Relaxed structures: LiNbO3

In LiNbO3, every Nb atom was replaced by Ta or Bi. Each began in the structure of LiNbO3, and the atoms and the lattice relaxed within its symmetry.

LiTaO3 (R-3c), unstable to distortion according to a learned potential, relaxed in LDA (Quantum ESPRESSO) (doubtful):
{"group": "R-3c", "cell": {"a": 5.109, "c": 13.515}, "sites": [["Li", "6a", 0, 0, 0.25], ["O", "18e", 0, 0.3765, 0.75], ["Ta", "6b", 0, 0, 0]]}

LiBiO3 (R-3c), relaxed in LDA (Quantum ESPRESSO):
{"group": "R-3c", "cell": {"a": 5.335, "c": 14.118}, "sites": [["Bi", "6b", 0, 0, 0], ["Li", "6a", 0, 0, 0.25], ["O", "18e", 0, 0.3501, 0.25]]}

LiBiO3 (R-3c), held on the lattice of LiNbO3, relaxed in LDA (Quantum ESPRESSO):
{"group": "R-3c", "cell": {"a": 5.12, "c": 13.546}, "sites": [["Bi", "6b", 0, 0, 0], ["Li", "6a", 0, 0, 0.25], ["O", "18e", 0, 0.3403, 0.75]]}
